Trigonal V4Mn3 from first principles

This crystal was modelled from V4Mo3 (R-3m) by replacing Mo by Mn.

Method
r2SCAN: meta-GGA DFT (VASP), gave the structure
PBEsol: plane-wave DFT (VASP), relaxed for itself
RPA@r2SCAN: random-phase approximation (VASP), at the r2SCAN geometry
MACE-MPA-0: machine-learned potential, relaxed for itself

Computing times, on virtual CPUs of a shared AMD EPYC server
Method | k-points | One run
r2SCAN (VASP) | 10×10×10 | not given
r2SCAN (GPAW) | 10×10×10 | 10 min on 8 CPUs
PBEsol (VASP) | 10×10×10 | not given
RPA@r2SCAN (VASP) | n/a | not given
MACE-MPA-0 | n/a | under 1 s on 1 CPU
One run is the wall time to compute the 7-atom cell from scratch, at fixed geometry with those k-points, plus any analysis of its bands, orbitals and charges, which differs between methods. The RPA's time for a cell covers about twenty starts of its program, on the primitive cell and several k-meshes, which count as one run.

The properties listed below are for a state with no moment on Mn. The formation energy's elemental references include antiferromagnetic fcc Mn. The RPA's numerical error is about 5 meV per atom in a crystal with a clear gap and 15 in one without, or at times three times that, so it doesn't resolve smaller differences. Its formation energies count from magnetic elements whose own energies can be 0.1 to 0.2 eV per atom off. The density of states is a broadened average over interpolated bands, and can be 20% or more from the value at the Fermi level itself.

Structure
Trigonal, R-3m (No. 166, hexagonal axes), with a = 4.053 Å, c = 17.539 Å
V 6c (0, 0, 0.1391), 6c (0, 0, 0.2873)
Mn 3a (0, 0, 0), 6c (0, 0, 0.4284)

Properties
Property | r2SCAN | PBEsol | RPA@r2SCAN | MACE-MPA-0
Formation energy (eV/atom) | −0.106 | −0.272 | −0.249 | −0.255
Volume per atom (Å³) | 11.88 | 11.64 | n/a | 12.16
Bulk modulus (GPa) | n/a | n/a | n/a | 206
Density of states at E_F (states/eV per atom) | 0.56 | 0.62 | n/a | n/a

It has no band gap in r2SCAN, and the states at the Fermi level are mainly V d and Mn d.

Stability
At 0 K, MACE-MPA-0 finds no imaginary vibration in a supercell of 56 atoms.